Tetragonal NaLaRu2O6 from first principles

The starting structure is that of SrTiO3 (I4/mcm), with Ti replaced by Ru and Sr replaced by equal parts of Na and La in one ordered arrangement.

Method
Structure relaxed by PBE in the program Quantum ESPRESSO. Also run on that structure: optB88-vdW (VASP). Relaxed separately: the machine-learned potential SevenNet-0.

Computing times, on virtual CPUs of a shared server
Method | k-points | One run
PBE (Quantum ESPRESSO) | 8×8×8 | 3.6 min on 16 CPUs
optB88-vdW (VASP) | 8×8×8 | not given
SevenNet-0 | n/a | under 1 s on 1 CPU
One run is the wall time to compute the 10-atom cell from scratch, at fixed geometry with those k-points, plus any analysis of its bands, orbitals and charges, which differs between methods.

A machine-learned potential finds that this structure, once disturbed, distorts and gains at least 11 meV per atom. The density of states is a broadened average over interpolated bands, and can be 20% or more from the value at the Fermi level itself. PBE often misses the gap of magnetic compounds like this one. Bulk NaLaRu2O6 was computed with parallel spins. At its relaxed geometry under PBE, one antiparallel start ends about 45 meV per magnetic atom higher, and no other order was tried.

Structure
The crystal is tetragonal (I-42m). Its primitive cell in POSCAR format:
NaLaRu2O6
1.0
-2.7363 2.7363 3.9887
2.7363 -2.7363 3.9887
2.7363 2.7363 -3.9887
O Na Ru La
6 1 2 1
Direct
0.5608 0.5608 0.6196
0.0588 0.4392 0
0.4392 0.0588 0
0.9412 0.9412 0.3804
0.5 0 0.5
0 0.5 0.5
0.5 0.5 0
0.75 0.25 0.5
0.25 0.75 0.5
0 0 0

Properties
Property | PBE | SevenNet-0 | optB88-vdW
Formation energy (eV/atom) | −1.662 | −1.712 | n/a
Spin moment per atom (μB) | 0.39 | n/a | 0.34
Volume per atom (Å³) | 11.95 | 12.01 | n/a
Density of states at E_F (states/eV per atom) | 0.42 | n/a | 0.60

It has no band gap in PBE, and the states at the Fermi level are mainly Ru d and O p. In GPAW, PBE gives a density of states at E_F of 0.53 states/eV per atom.

Stability
At 0 K, SevenNet-0 finds it unstable, with imaginary vibration at the zone centre (down to 125i cm⁻¹).